Orthorhombic TiNbPtAl3 from first principles

This crystal was modelled from TiWPtAl3 (Amm2; itself made from TiAl2 by substitution) by replacing W by Nb.

Structure relaxed by r2SCAN in our DFT code. Relaxed separately: the hybrid HSE06 (our DFT code), PBEsol (our DFT code) and the machine-learned potential PET-OMat-S.

Computing times, on virtual CPUs of a shared AMD EPYC server
Method | k-points | One run
r2SCAN (our DFT code) | 9×11×11 | 2.4 min on 1 CPU
PBEsol (our DFT code) | 9×11×11 | 60 s on 1 CPU
OFR2 (VASP) | 9×11×11 | not given
HSEsol (our DFT code) | 7×9×9 | 96 s on 6 CPUs
HSE06 (our DFT code) | 7×9×9 | 2.2 min on 6 CPUs
PET-OMat-S | n/a | under 1 s on 1 CPU
PBEsol+DMFT (w2dynamics) | 10×8×10 | not given
One run is the wall time to compute the 6-atom cell from scratch, at fixed geometry with those k-points, plus any analysis of its bands, orbitals and charges, which differs between methods. DMFT's k-points and times are for primitive cells, which can have fewer atoms, and one run covers its bands and all the iterations of its loop.

HSE06 tends to make a metal's bands too wide and its moments too large, so a GGA is often nearer to measurement. The density of states is a broadened average over interpolated bands, and can be 20% or more from the value at the Fermi level itself.

Formation energy (eV/atom): r2SCAN gives −0.695, HSE06 gives −0.737, PBEsol gives −0.641, PET-OMat-S gives −0.644
Volume per atom (Å³): r2SCAN gives 15.60, HSE06 gives 15.53, PBEsol gives 15.41, PET-OMat-S gives 15.84
Bulk modulus (GPa): HSE06 gives 157, PBEsol gives 155, PET-OMat-S gives 140
Density of states at E_F (states/eV per atom): r2SCAN gives 0.52, HSE06 gives 0.40, PBEsol gives 0.57
Shear modulus (GPa): HSE06 gives 86, PBEsol gives 83, PET-OMat-S gives 75
Debye temperature from elasticity (K): HSE06 gives 452, PBEsol gives 442, PET-OMat-S gives 422

It has no band gap in r2SCAN, and the states at the Fermi level are mainly Ti d and Nb d. It has none in HSEsol or HSE06 either. Dynamical mean-field theory (PBEsol+DMFT in w2dynamics; U = 3 eV and J = 0.48 eV on Nb d; U = 3.7 eV and J = 0.57 eV on Ti d) describes the paramagnet at 600 K. Such results depend on U and J. The paramagnet is a Fermi liquid. It has a mass enhancement of 1.1 and no large unscreened d moment.

At 0 K, r2SCAN finds no imaginary vibration at the zone centre.

The crystal is orthorhombic (Amm2). Its primitive cell in JSON:
{"lattice_angstrom": [[0.0, -4.0393, 0.0], [1.9106, 0.0, 6.0642], [-1.9106, 0.0, 6.0642]], "species": ["Al", "Al", "Al", "Ti", "Nb", "Pt"], "fractional": [[0.0, 0.4932, 0.4932], [0.5, 0.9933, 0.9933], [0.5, 0.6807, 0.6807], [0.0, 0.8365, 0.8365], [0.0, 0.1547, 0.1547], [0.5, 0.3415, 0.3415]]}